Relaxed structures: BaFI

A uniaxial stress strained BaFI along [100]. Positive strain is tensile. The atoms and the rest of the lattice relaxed, so that the only stress is the imposed one.

BaFI (P4/nmm), -0.8% uniaxial strain along [100], relaxed in PBEsol (VASP):
{"group": "Pmmn", "origin": 2, "cell": {"a": 4.56, "b": 4.6, "c": 7.922}, "sites": [["Ba", "2b", 0.25, 0.75, 0.171], ["F", "2a", 0.25, 0.25, 0.0001], ["I", "2b", 0.25, 0.75, 0.6486]]}

BaFI (P4/nmm), +0.8% uniaxial strain along [100], relaxed in PBEsol (VASP):
{"group": "Pmmn", "origin": 2, "cell": {"a": 4.592, "b": 4.633, "c": 7.836}, "sites": [["Ba", "2b", 0.25, 0.75, 0.1705], ["F", "2a", 0.25, 0.25, 0], ["I", "2b", 0.25, 0.75, 0.6495]]}

BaFI (P4/nmm), +1.6% uniaxial strain along [100], relaxed in PBEsol (VASP):
{"group": "Pmmn", "origin": 2, "cell": {"a": 4.588, "b": 4.67, "c": 7.795}, "sites": [["Ba", "2b", 0.25, 0.75, 0.1704], ["F", "2a", 0.25, 0.25, 0], ["I", "2b", 0.25, 0.75, 0.6499]]}

BaFI (P4/nmm), +1.6% uniaxial strain along [100], other dimensions held, relaxed in PBEsol (VASP):
{"group": "Pmmn", "origin": 2, "cell": {"a": 4.596, "b": 4.67, "c": 7.878}, "sites": [["Ba", "2b", 0.25, 0.75, 0.1694], ["F", "2a", 0.25, 0.25, 0.9999], ["I", "2b", 0.25, 0.75, 0.6508]]}
